Crystal record: HfNi6Ge3Si3 (P-6m2)

This crystal was modelled from HfCo6Ge3Si3 (P-6m2; itself made from HfCo6Ge6 by substitution) by replacing Co by Ni.

GPAW relaxed the cell in PBEsol, with GPAW's PBE PAW data sets, plane waves to 650 eV, Gaussian smearing of 0.1 eV. A copy was also relaxed with the machine-learned potential MACE-MPA-0.

Computing times, on virtual CPUs of a shared server
Method | k-points | One run
PBEsol (GPAW) | 7×7×4 | 2.4 min on 8 CPUs
revTPSS (VASP) | 7×7×4 | not given
MACE-MPA-0 | n/a | under 1 s on 1 CPU
One run is the wall time to compute the 13-atom cell from scratch, at fixed geometry with those k-points, plus any analysis of its bands, orbitals and charges, which differs between methods.

A machine-learned potential finds that this structure, once disturbed, distorts and gains at least 12 meV per atom. The density of states is a broadened average over interpolated bands, and can be 20% or more from the value at the Fermi level itself. The properties listed below are for a state with no moment on Ni.

data_HfNi6Ge3Si3
_symmetry_space_group_name_H-M 'P-6m2'
_symmetry_Int_Tables_number 187
_cell_length_a 4.967
_cell_length_b 4.967
_cell_length_c 7.659
_cell_angle_alpha 90
_cell_angle_beta 90
_cell_angle_gamma 120
loop_
_atom_site_label
_atom_site_fract_x
_atom_site_fract_y
_atom_site_fract_z
Si1 0.3333 0.6667 0
Si2 0 0 0.3418
Ni1 0.0023 0.5012 0.2466
Ge1 0.6667 0.3333 0
Ge2 0.6667 0.3333 0.5
Ge3 0.3333 0.6667 0.5
Hf1 0 0 0

At 0 K, MACE-MPA-0 finds it unstable, with imaginary vibration at the zone centre (down to 99i cm⁻¹).

Method | Formation energy (eV/atom) | Volume per atom (Å³) | Bulk modulus (GPa) | Density of states within 0.4 eV of E_F (states/eV per atom)
PBEsol | −0.502 | 12.59 | n/a | 0.56
MACE-MPA-0 | −0.415 | 12.98 | 161 | n/a

It has no band gap in PBEsol, and the states at the Fermi level are mainly Ni d.